InNaS (Pma2)

InNaS was built from InCuO (Pma2; itself made from Cu2O by substitution) by replacing O by S, then replacing Cu by Na.

The DFT code relaxed the cell in rVV10, with the DFT code's soft PAW datasets, plane waves to 420 eV, Gaussian smearing of 0.1 eV.

Computing times, on virtual CPUs of a shared Intel Xeon (Granite Rapids) server
Method | k-points | One run
rVV10 | 5×8×3 | 2.6 min on 1 CPU
One run is the wall time to compute the 12-atom cell from scratch, at fixed geometry with those k-points, plus any analysis of its bands, orbitals and charges, which differs between methods.

An atom moved by 1.5 Å as the cell relaxed, so its bonds may not be those that it was built with. A machine-learned potential finds that this structure, once disturbed, distorts and gains at least 48 meV per atom. The density of states is a broadened average over interpolated bands, and can be 20% or more from the value at the Fermi level itself. The formation energy's elemental references include the S8 molecule. The geometry comes from the rVV10 functional, which tends to make lattice constants too large, by up to about 3%.

data_InNaS
_symmetry_space_group_name_H-M 'Pma2'
_symmetry_Int_Tables_number 28
_cell_length_a 7.727
_cell_length_b 4.306
_cell_length_c 10.022
_cell_angle_alpha 90
_cell_angle_beta 90
_cell_angle_gamma 90
loop_
_atom_site_label
_atom_site_fract_x
_atom_site_fract_y
_atom_site_fract_z
S1 0.25 0.0078 0.4159
S2 0.25 0.5003 0.9957
Na1 0.25 0.508 0.2625
Na2 0 0 0.9927
In1 0 0 0.591
In2 0.25 0.5024 0.7422

Formation energy (eV/atom): rVV10 gives −0.726
Volume per atom (Å³): rVV10 gives 27.79
Density of states within 0.4 eV of E_F (states/eV per atom): rVV10 gives 0.14

It has no band gap in rVV10, and the states at the Fermi level are mainly In p, In s and S p.